Relaxed structures: V2Nb2C3Si

The amount of Ti in V2Nb2C3Si was varied, by putting it in place of one V atom (site 3 of 4) in cells of 48 and 16 atoms. In each cell the atoms and the lattice relaxed.

V2Nb2C3Si (P3m1), relaxed in PBEsol:
{"group": "P3m1", "cell": {"a": 3.043, "c": 22.26}, "sites": [["C", "1a", 0, 0, 0.5148], ["C", "1a", 0, 0, 0.9963], ["C", "1b", "1/3", "2/3", 0.6202], ["C", "1b", "1/3", "2/3", 0.8763], ["C", "1c", "2/3", "1/3", 0.1003], ["C", "1c", "2/3", "1/3", 0.3965], ["Nb", "1a", 0, 0, 0.1554], ["Nb", "1a", 0, 0, 0.3408], ["Nb", "1b", "1/3", "2/3", 0.4554], ["Nb", "1c", "2/3", "1/3", 0.9358], ["Si", "1b", "1/3", "2/3", 0.2481], ["Si", "1c", "2/3", "1/3", 0.7479], ["V", "1a", 0, 0, 0.6645], ["V", "1a", 0, 0, 0.831], ["V", "1b", "1/3", "2/3", 0.0493], ["V", "1c", "2/3", "1/3", 0.5674]]}

V2Nb2C3Si (P3m1), relaxed in r2SCAN+SOC:
{"group": "P3m1", "cell": {"a": 3.069, "c": 22.296}, "sites": [["C", "1a", 0, 0, 0.5149], ["C", "1a", 0, 0, 0.9957], ["C", "1b", "1/3", "2/3", 0.6211], ["C", "1b", "1/3", "2/3", 0.8756], ["C", "1c", "2/3", "1/3", 0.1006], ["C", "1c", "2/3", "1/3", 0.3964], ["Nb", "1a", 0, 0, 0.1558], ["Nb", "1a", 0, 0, 0.3404], ["Nb", "1b", "1/3", "2/3", 0.4556], ["Nb", "1c", "2/3", "1/3", 0.9352], ["Si", "1b", "1/3", "2/3", 0.248], ["Si", "1c", "2/3", "1/3", 0.7479], ["V", "1a", 0, 0, 0.6657], ["V", "1a", 0, 0, 0.8298], ["V", "1b", "1/3", "2/3", 0.0492], ["V", "1c", "2/3", "1/3", 0.568]]}

Ti substituting for V (site 3 of 4) in V2Nb2C3Si (P3m1), 8.33% Ti, relaxed in r2SCAN:
{"group": "P31m", "cell": {"a": 5.319, "c": 22.368}, "sites": [["C", "1a", 0, 0, 0.1256], ["C", "1a", 0, 0, 0.3792], ["C", "2b", "1/3", "2/3", 0.1249], ["C", "2b", "1/3", "2/3", 0.3792], ["C", "3c", 0, 0.3333, 0.4851], ["C", "3c", 0, 0.3369, 0.0054], ["C", "3c", 0, 0.6647, 0.8982], ["C", "3c", 0, 0.6667, 0.6032], ["Nb", "1a", 0, 0, 0.5442], ["Nb", "2b", "1/3", "2/3", 0.5442], ["Nb", "3c", 0, 0.3324, 0.8427], ["Nb", "3c", 0, 0.3332, 0.659], ["Nb", "3c", 0, 0.6668, 0.0653], ["Si", "1a", 0, 0, 0.7509], ["Si", "2b", "1/3", "2/3", 0.7511], ["Si", "3c", 0, 0.6668, 0.2527], ["Ti", "1a", 0, 0, 0.9523], ["V", "2b", "1/3", "2/3", 0.9505], ["V", "3c", 0, 0.3333, 0.3349], ["V", "3c", 0, 0.3336, 0.1704], ["V", "3c", 0, 0.6667, 0.4323]]}

Ti substituting for V (site 3 of 4) in V2Nb2C3Si (P3m1), 8.33% Ti, relaxed in PBEsol:
{"group": "P31m", "cell": {"a": 5.275, "c": 22.307}, "sites": [["C", "1a", 0, 0, 0.62], ["C", "1a", 0, 0, 0.8751], ["C", "2b", "1/3", "2/3", 0.6199], ["C", "2b", "1/3", "2/3", 0.8757], ["C", "3c", 0, 0.3332, 0.3968], ["C", "3c", 0, 0.3354, 0.1016], ["C", "3c", 0, 0.6628, 0.9951], ["C", "3c", 0, 0.6667, 0.5148], ["Nb", "1a", 0, 0, 0.4556], ["Nb", "2b", "1/3", "2/3", 0.4556], ["Nb", "3c", 0, 0.3329, 0.9352], ["Nb", "3c", 0, 0.6668, 0.3413], ["Nb", "3c", 0, 0.6673, 0.157], ["Si", "1a", 0, 0, 0.2491], ["Si", "2b", "1/3", "2/3", 0.2489], ["Si", "3c", 0, 0.3332, 0.7474], ["Ti", "1a", 0, 0, 0.0481], ["V", "2b", "1/3", "2/3", 0.0496], ["V", "3c", 0, 0.3333, 0.5672], ["V", "3c", 0, 0.6664, 0.8304], ["V", "3c", 0, 0.6667, 0.6641]]}

Ti substituting for V (site 3 of 4) in V2Nb2C3Si (P3m1), 8.33% Ti, relaxed in r2SCAN+SOC:
{"group": "P31m", "cell": {"a": 5.32, "c": 22.355}, "sites": [["C", "1a", 0, 0, 0.1256], ["C", "1a", 0, 0, 0.3791], ["C", "2b", "1/3", "2/3", 0.125], ["C", "2b", "1/3", "2/3", 0.3791], ["C", "3c", 0, 0.3333, 0.485], ["C", "3c", 0, 0.3368, 0.0055], ["C", "3c", 0, 0.6647, 0.8982], ["C", "3c", 0, 0.6667, 0.6032], ["Nb", "1a", 0, 0, 0.5441], ["Nb", "2b", "1/3", "2/3", 0.5441], ["Nb", "3c", 0, 0.3324, 0.8427], ["Nb", "3c", 0, 0.3332, 0.659], ["Nb", "3c", 0, 0.6668, 0.0654], ["Si", "1a", 0, 0, 0.7509], ["Si", "2b", "1/3", "2/3", 0.7511], ["Si", "3c", 0, 0.6668, 0.2527], ["Ti", "1a", 0, 0, 0.9523], ["V", "2b", "1/3", "2/3", 0.9505], ["V", "3c", 0, 0.3333, 0.3348], ["V", "3c", 0, 0.3336, 0.1706], ["V", "3c", 0, 0.6667, 0.4323]]}

Ti substituting for V (site 3 of 4) in V2Nb2C3Si (P3m1), 25% Ti, relaxed in r2SCAN:
16
Lattice="3.0795 0 0 -1.5397 2.6669 0 0 0 22.4125" pbc="T T T"
Ti 0 1.778 1.077
C 1.54 0.889 2.331
Nb 0 0 3.599
Si 0 1.778 5.622
Nb 0 0 7.667
C 1.54 0.889 8.914
Nb 0 1.778 10.235
C 0 0 11.548
V 1.54 0.889 12.73
C 0 1.778 13.912
V 0 0 14.9
Si 1.54 0.889 16.724
V 0 0 18.551
C 0 1.778 19.564
Nb 1.54 0.889 20.902
C 0 0 22.231

Ti substituting for V (site 3 of 4) in V2Nb2C3Si (P3m1), 25% Ti, relaxed in PBEsol:
16
Lattice="3.0525 0 0 -1.5262 2.6435 0 0 0 22.3874" pbc="T T T"
Ti 0 1.762 1.082
C 1.526 0.881 2.324
Nb 0 0 3.585
Si 0 1.762 5.615
Nb 0 0 7.666
C 1.526 0.881 8.905
Nb 0 1.762 10.216
C 0 0 11.531
V 1.526 0.881 12.699
C 0 1.762 13.874
V 0 0 14.853
Si 1.526 0.881 16.706
V 0 0 18.557
C 0 1.762 19.562
Nb 1.526 0.881 20.897
C 0 0 22.219

Ti substituting for V (site 3 of 4) in V2Nb2C3Si (P3m1), 25% Ti, relaxed in r2SCAN+SOC:
16
Lattice="3.0795 0 0 -1.5398 2.667 0 0 0 22.4135" pbc="T T T"
Ti 0 1.778 1.077
C 1.54 0.889 2.331
Nb 0 0 3.599
Si 0 1.778 5.623
Nb 0 0 7.667
C 1.54 0.889 8.915
Nb 0 1.778 10.235
C 0 0 11.548
V 1.54 0.889 12.73
C 0 1.778 13.913
V 0 0 14.9
Si 1.54 0.889 16.725
V 0 0 18.553
C 0 1.778 19.565
Nb 1.54 0.889 20.903
C 0 0 22.232
